Relaxed structures: Pd5Sn

In Pd5Sn, one Pd atom in 30 (site 3 of 3) was replaced by In or Pt. All runs used one cell of 36 atoms, in which the atoms and the lattice relaxed.

Pd5Sn (C2/m), relaxed in SOGGA (VASP):
{"group": "C2/m", "cell": {"a": 8.599, "b": 3.982, "c": 5.524, "beta": 106.82}, "sites": [["Pd", "2a", 0, 0, 0], ["Pd", "4i", 0.1655, 0.5, 0.3311], ["Pd", "4i", 0.1681, 0.5, 0.8359], ["Sn", "2c", 0, 0, 0.5]]}

Pd5Sn (C2/m), relaxed in HSE06 (our DFT code):
{"group": "C2/m", "cell": {"a": 8.666, "b": 4.041, "c": 5.573, "beta": 106.61}, "sites": [["Pd", "2a", 0, 0, 0], ["Pd", "4i", 0.166, 0.5, 0.333], ["Pd", "4i", 0.1664, 0.5, 0.8329], ["Sn", "2c", 0, 0, 0.5]]}

In substituting for Pd (site 3 of 3) in Pd5Sn (C2/m), 1 in 30, relaxed in r2SCAN (our DFT code):
36
Lattice="-2.7089 6.0561 -5.2812 2.7089 6.0561 5.2812 8.8411 0 -0.0868" pbc="T T T"
Pd 6.125 6.056 -5.349
Pd -0.045 6.056 -4.298
Pd 7.049 4.091 -3.569
Pd 2.587 6.056 -3.629
Pd 7.049 8.022 -3.569
Sn 5.088 6.056 -2.778
Sn 0.95 3.901 -2.716
Sn 0.95 8.211 -2.716
Pd 3.509 4.008 -1.801
Pd 3.509 8.105 -1.801
In 7.895 6.056 -1.673
Pd 1.722 6.056 -0.996
Pd 1.766 1.967 -0.867
Pd 6.151 4.064 -0.94
Pd 6.151 8.048 -0.94
Pd 1.766 10.146 -0.867
Pd 4.427 2.024 -0.053
Pd 4.395 6.056 -0.062
Pd 4.427 10.088 -0.053
Pd 0.027 4.011 -0.034
Pd 0.027 8.101 -0.034
Pd 7.082 2.058 0.801
Pd 2.657 4.041 0.832
Pd 2.657 8.071 0.832
Pd 7.082 10.054 0.801
Pd 7.081 6.056 0.889
Pd 5.334 4.093 1.71
Pd 0.92 6.056 1.706
Pd 5.334 8.019 1.71
Sn 8.01 4.036 2.571
Sn 3.555 6.056 2.621
Sn 8.01 8.076 2.571
Pd 1.807 4.036 3.519
Pd 6.242 6.056 3.549
Pd 1.807 8.076 3.519
Pd 8.909 6.056 4.313

In substituting for Pd (site 3 of 3) in Pd5Sn (C2/m), 1 in 30, relaxed in PBEsol (our DFT code):
36
Lattice="-2.6933 6.0048 -5.2566 2.6933 6.0048 5.2566 8.7679 0 -0.075" pbc="T T T"
Pd 6.068 6.005 -5.316
Pd -0.056 6.005 -4.298
Pd 2.555 6.005 -3.603
Pd 6.983 4.051 -3.548
Pd 6.983 7.958 -3.548
Sn 5.05 6.005 -2.753
Sn 0.935 3.874 -2.698
Sn 0.935 8.136 -2.698
Pd -0.896 2.004 -1.75
Pd 3.48 3.974 -1.782
Pd 3.48 8.035 -1.782
Pd -0.896 10.006 -1.75
In 7.829 6.005 -1.664
Pd 1.717 6.005 -0.971
Pd 1.754 1.954 -0.855
Pd 6.104 4.023 -0.921
Pd 6.104 7.986 -0.921
Pd 1.754 10.056 -0.855
Pd 4.363 6.005 -0.054
Pd 4.389 2.004 -0.047
Pd 0.026 3.976 -0.028
Pd 0.026 8.034 -0.028
Pd 4.389 10.005 -0.047
Pd 7.018 2.034 0.799
Pd 2.633 4.007 0.826
Pd 2.633 8.002 0.826
Pd 7.018 9.976 0.799
Pd 7.019 6.005 0.885
Pd 5.293 4.054 1.704
Pd 0.913 6.005 1.699
Pd 5.293 7.955 1.704
Sn 7.947 4.002 2.566
Sn 3.53 6.005 2.611
Sn 7.947 8.008 2.566
Pd 6.194 6.005 3.536
Pd 8.844 6.005 4.311

In substituting for Pd (site 3 of 3) in Pd5Sn (C2/m), 1 in 30, relaxed in SOGGA (VASP):
36
Lattice="-2.6826 5.9773 -5.2366 2.6826 5.9773 5.2366 8.7363 0 -0.0764" pbc="T T T"
Pd 6.047 5.977 -5.299
Pd -0.055 5.977 -4.29
Pd 2.547 5.977 -3.588
Pd 6.958 4.031 -3.539
Pd 6.958 7.924 -3.539
Sn 0.928 3.861 -2.685
Sn 5.04 5.977 -2.741
Sn 0.928 8.093 -2.685
Pd 3.468 3.957 -1.775
Pd 3.468 7.998 -1.775
Pd -0.892 1.994 -1.742
In 7.804 5.977 -1.667
Pd -0.892 9.96 -1.742
Pd 1.715 5.977 -0.963
Pd 1.75 1.946 -0.852
Pd 6.082 4.003 -0.917
Pd 6.082 7.951 -0.917
Pd 1.75 10.008 -0.852
Pd 4.349 5.977 -0.054
Pd 4.373 1.995 -0.047
Pd 0.025 3.957 -0.026
Pd 0.025 7.998 -0.026
Pd 4.373 9.96 -0.047
Pd 6.991 2.023 0.794
Pd 2.622 3.989 0.822
Pd 2.622 7.966 0.822
Pd 6.991 9.932 0.794
Pd 6.992 5.977 0.878
Pd 5.273 4.034 1.696
Pd 0.907 5.977 1.693
Pd 5.273 7.921 1.696
Sn 7.916 3.984 2.556
Sn 3.517 5.977 2.6
Sn 7.916 7.971 2.556
Pd 6.171 5.977 3.52
Pd 8.812 5.977 4.296

In substituting for Pd (site 3 of 3) in Pd5Sn (C2/m), 1 in 30, relaxed in HSE06 (our DFT code):
36
Lattice="-2.7051 6.0593 -5.2634 2.7051 6.0593 5.2634 8.8507 0 -0.0977" pbc="T T T"
Pd 6.137 6.059 -5.334
Pd -0.032 6.059 -4.254
Pd 7.064 4.094 -3.561
Pd 2.602 6.059 -3.624
Pd 7.064 8.024 -3.561
Sn 5.086 6.059 -2.782
Sn 0.961 3.891 -2.713
Sn 0.961 8.227 -2.713
Pd 3.513 4.008 -1.808
Pd 3.513 8.111 -1.808
In 7.902 6.059 -1.67
Pd 6.154 4.074 -0.956
Pd 1.711 6.059 -1.018
Pd 6.154 8.044 -0.956
Pd 1.766 1.962 -0.875
Pd 1.766 10.156 -0.875
Pd 4.434 2.028 -0.057
Pd 4.391 6.059 -0.072
Pd 4.434 10.091 -0.057
Pd 0.027 4.016 -0.042
Pd 0.027 8.103 -0.042
Pd 7.094 2.067 0.8
Pd 2.661 4.045 0.834
Pd 2.661 8.074 0.834
Pd 7.094 10.052 0.8
Pd 7.092 6.059 0.885
Pd 5.335 4.102 1.705
Pd 0.917 6.059 1.702
Pd 5.335 8.017 1.705
Sn 8.017 4.039 2.557
Sn 3.554 6.059 2.61
Sn 8.017 8.079 2.557
Pd 1.805 4.04 3.501
Pd 6.248 6.059 3.531
Pd 1.805 8.078 3.501
Pd 8.912 6.059 4.28

Pt substituting for Pd (site 3 of 3) in Pd5Sn (C2/m), 1 in 30, relaxed in r2SCAN (our DFT code):
36
Lattice="-2.728 6.0578 -5.3573 2.728 6.0578 5.3573 8.6775 0 0.0273" pbc="T T T"
Pd -0.114 6.058 -4.469
Pd 2.509 6.058 -3.566
Sn 0.806 4.037 -2.673
Sn 5.141 6.058 -2.663
Sn 0.806 8.078 -2.673
Pd -0.901 2.017 -1.778
Pd 3.436 4.04 -1.766
Pt -0.902 6.058 -1.769
Pd 3.436 8.075 -1.766
Pd -0.901 10.099 -1.778
Pd 1.719 2.022 -0.882
Pd 6.058 4.036 -0.866
Pd 1.723 6.058 -0.87
Pd 6.058 8.079 -0.866
Pd 1.719 10.094 -0.882
Pd 4.339 2.021 0.013
Pd 8.677 4.039 0.033
Pd 4.334 6.058 0.013
Pd 8.677 8.076 0.033
Pd 4.339 10.094 0.013
Pd 6.956 2.017 0.905
Pd 2.624 4.037 0.894
Pd 6.959 6.058 0.903
Pd 2.624 8.079 0.894
Pd 6.956 10.099 0.905
Pd 9.576 2.024 1.802
Pd 5.246 4.041 1.791
Pd 9.584 6.058 1.814
Pd 5.246 8.075 1.791
Pd 9.576 10.092 1.802
Sn 7.873 4.037 2.701
Sn 3.537 6.058 2.684
Sn 7.873 8.078 2.701
Pd 6.165 6.058 3.593
Pd 8.783 6.058 4.493
Pd 2.725 6.058 5.353

Pt substituting for Pd (site 3 of 3) in Pd5Sn (C2/m), 1 in 30, relaxed in PBEsol (our DFT code):
36
Lattice="-2.7085 6.002 -5.3177 2.7085 6.002 5.3177 8.6299 0 0.0197" pbc="T T T"
Pd -0.111 6.002 -4.44
Pd 2.498 6.002 -3.548
Sn 0.807 3.996 -2.657
Sn 5.108 6.002 -2.65
Sn 0.807 8.008 -2.657
Pd -0.895 1.999 -1.762
Pd 3.418 4.001 -1.753
Pd 3.418 8.003 -1.753
Pd -0.895 10.005 -1.762
Pt 7.732 6.002 -1.731
Pd 1.714 2.001 -0.87
Pd 6.028 4 -0.86
Pd 1.717 6.002 -0.863
Pd 6.028 8.004 -0.86
Pd 1.714 10.003 -0.87
Pd 4.315 2.002 0.009
Pd 8.631 4.001 0.024
Pd 4.311 6.002 0.008
Pd 8.631 8.003 0.024
Pd 4.315 10.001 0.009
Pd 6.914 1.999 0.887
Pd 2.604 4 0.88
Pd 6.917 6.002 0.888
Pd 2.604 8.004 0.88
Pd 6.914 10.005 0.887
Pd 9.523 2.003 1.78
Pd 5.215 4.005 1.77
Pd 0.9 6.002 1.768
Pd 5.215 7.999 1.77
Pd 9.523 10.001 1.78
Sn 7.827 4.001 2.674
Sn 3.515 6.002 2.663
Sn 7.827 8.003 2.674
Pd 6.128 6.002 3.568
Pd 8.735 6.002 4.459
Pd 11.336 6.002 5.335

Pt substituting for Pd (site 3 of 3) in Pd5Sn (C2/m), 1 in 30, relaxed in SOGGA (VASP):
36
Lattice="-2.6955 5.9738 -5.291 2.6955 5.9738 5.291 8.6062 0 0.0106" pbc="T T T"
Pd -0.107 5.974 -4.42
Pd 2.496 5.974 -3.536
Sn 0.808 3.977 -2.646
Sn 5.097 5.974 -2.643
Sn 0.808 7.97 -2.646
Pd -0.891 1.989 -1.751
Pd -0.891 9.958 -1.751
Pd 3.41 3.982 -1.747
Pt 7.712 5.974 -1.73
Pd 3.41 7.965 -1.747
Pd 1.711 1.992 -0.867
Pd 6.013 3.981 -0.862
Pd 1.714 5.974 -0.861
Pd 6.013 7.967 -0.862
Pd 1.711 9.956 -0.867
Pd 4.304 1.993 0.004
Pd 8.607 3.983 0.014
Pd 4.299 5.974 0.004
Pd 8.607 7.965 0.014
Pd 4.304 9.955 0.004
Pd 6.894 1.99 0.875
Pd 2.595 3.981 0.872
Pd 6.896 5.974 0.876
Pd 2.595 7.966 0.872
Pd 6.894 9.957 0.875
Pd 9.496 1.993 1.761
Pd 5.199 3.986 1.756
Pd 0.896 5.974 1.757
Pd 5.199 7.962 1.756
Pd 9.496 9.954 1.761
Sn 3.502 5.974 2.648
Sn 7.803 3.982 2.654
Sn 7.803 7.965 2.654
Pd 6.107 5.974 3.547
Pd 8.708 5.974 4.431
Pd 11.299 5.974 5.299

Pt substituting for Pd (site 3 of 3) in Pd5Sn (C2/m), 1 in 30, relaxed in HSE06 (our DFT code):
36
Lattice="-2.7309 6.069 -5.3609 2.7309 6.069 5.3609 8.6491 0 0.0465" pbc="T T T"
Pd -0.119 6.069 -4.459
Pd 2.494 6.069 -3.551
Sn 0.795 4.045 -2.669
Sn 5.121 6.069 -2.651
Sn 0.795 8.093 -2.669
Pd -0.903 2.021 -1.785
Pd 3.42 4.048 -1.764
Pt -0.902 6.069 -1.778
Pd 3.42 8.09 -1.764
Pd 1.707 2.026 -0.886
Pd 6.033 4.045 -0.86
Pd 1.709 6.069 -0.872
Pd 6.033 8.093 -0.86
Pd 1.707 10.112 -0.886
Pd 4.324 2.025 0.022
Pd 4.321 6.069 0.022
Pd 4.324 10.113 0.022
Pd 8.648 4.048 0.052
Pd 8.648 8.09 0.052
Pd 6.94 2.02 0.928
Pd 2.621 4.045 0.908
Pd 6.944 6.069 0.923
Pd 2.621 8.093 0.908
Pd 6.94 10.118 0.928
Pd 9.549 2.028 1.829
Pd 5.233 4.048 1.809
Pd 9.555 6.069 1.84
Pd 5.233 8.09 1.809
Pd 9.549 10.11 1.829
Sn 7.854 4.044 2.716
Sn 3.529 6.069 2.691
Sn 7.854 8.094 2.716
Pd 1.828 4.048 3.576
Pd 6.153 6.069 3.598
Pd 8.759 6.069 4.503
Pd 2.729 6.069 5.356
